Relaxed structures: W3MoN4

In W3MoN4, every Mo atom was replaced by Ti, V or Ru. Each began in the structure of W3MoN4, and the atoms and the lattice relaxed within its symmetry.

W3MoN4 (P3m1), relaxed in PBEsol (our DFT code):
{"group": "P3m1", "cell": {"a": 2.895, "c": 12.71}, "sites": [["Mo", "1b", "1/3", "2/3", 0.673], ["N", "1b", "1/3", "2/3", 0.0147], ["N", "1b", "1/3", "2/3", 0.5169], ["N", "1c", "2/3", "1/3", 0.2667], ["N", "1c", "2/3", "1/3", 0.7647], ["W", "1b", "1/3", "2/3", 0.1713], ["W", "1c", "2/3", "1/3", 0.4231], ["W", "1c", "2/3", "1/3", 0.9197]]}

W3MoN4 (P3m1), relaxed in r2SCAN (VASP):
{"group": "P3m1", "cell": {"a": 2.914, "c": 12.783}, "sites": [["Mo", "1b", "1/3", "2/3", 0.6731], ["N", "1b", "1/3", "2/3", 0.0146], ["N", "1b", "1/3", "2/3", 0.5172], ["N", "1c", "2/3", "1/3", 0.2668], ["N", "1c", "2/3", "1/3", 0.7646], ["W", "1b", "1/3", "2/3", 0.1712], ["W", "1c", "2/3", "1/3", 0.4231], ["W", "1c", "2/3", "1/3", 0.9194]]}

W3TiN4 (P3m1), unstable to distortion according to a learned potential, relaxed in PBEsol (our DFT code):
{"group": "P3m1", "cell": {"a": 2.967, "c": 12.178}, "sites": [["N", "1b", "1/3", "2/3", 0.011], ["N", "1b", "1/3", "2/3", 0.5247], ["N", "1c", "2/3", "1/3", 0.2655], ["N", "1c", "2/3", "1/3", 0.752], ["Ti", "1b", "1/3", "2/3", 0.6827], ["W", "1b", "1/3", "2/3", 0.1729], ["W", "1c", "2/3", "1/3", 0.4272], ["W", "1c", "2/3", "1/3", 0.9141]]}

W3TiN4 (P3m1), unstable to distortion according to a learned potential, relaxed in r2SCAN (VASP):
{"group": "P3m1", "cell": {"a": 2.989, "c": 12.235}, "sites": [["N", "1b", "1/3", "2/3", 0.0114], ["N", "1b", "1/3", "2/3", 0.5256], ["N", "1c", "2/3", "1/3", 0.2654], ["N", "1c", "2/3", "1/3", 0.7503], ["Ti", "1b", "1/3", "2/3", 0.6835], ["W", "1b", "1/3", "2/3", 0.173], ["W", "1c", "2/3", "1/3", 0.4272], ["W", "1c", "2/3", "1/3", 0.9137]]}

W3VN4 (P3m1), spin-polarized, relaxed in r2SCAN (VASP) (doubtful):
{"group": "P3m1", "cell": {"a": 2.95, "c": 12.248}, "sites": [["N", "1b", "1/3", "2/3", 0.01], ["N", "1b", "1/3", "2/3", 0.5294], ["N", "1c", "2/3", "1/3", 0.2674], ["N", "1c", "2/3", "1/3", 0.7474], ["V", "1b", "1/3", "2/3", 0.6834], ["W", "1b", "1/3", "2/3", 0.1722], ["W", "1c", "2/3", "1/3", 0.4296], ["W", "1c", "2/3", "1/3", 0.9106]]}

W3RuN4 (P3m1), relaxed in PBEsol (our DFT code):
{"group": "P3m1", "cell": {"a": 2.882, "c": 12.684}, "sites": [["N", "1b", "1/3", "2/3", 0.0149], ["N", "1b", "1/3", "2/3", 0.5178], ["N", "1c", "2/3", "1/3", 0.2676], ["N", "1c", "2/3", "1/3", 0.7592], ["Ru", "1b", "1/3", "2/3", 0.6756], ["W", "1b", "1/3", "2/3", 0.1716], ["W", "1c", "2/3", "1/3", 0.4242], ["W", "1c", "2/3", "1/3", 0.919]]}

W3RuN4 (P3m1), relaxed in r2SCAN (VASP):
{"group": "P3m1", "cell": {"a": 2.91, "c": 12.705}, "sites": [["N", "1b", "1/3", "2/3", 0.0143], ["N", "1b", "1/3", "2/3", 0.5183], ["N", "1c", "2/3", "1/3", 0.2678], ["N", "1c", "2/3", "1/3", 0.7582], ["Ru", "1b", "1/3", "2/3", 0.6767], ["W", "1b", "1/3", "2/3", 0.1716], ["W", "1c", "2/3", "1/3", 0.4248], ["W", "1c", "2/3", "1/3", 0.9183]]}
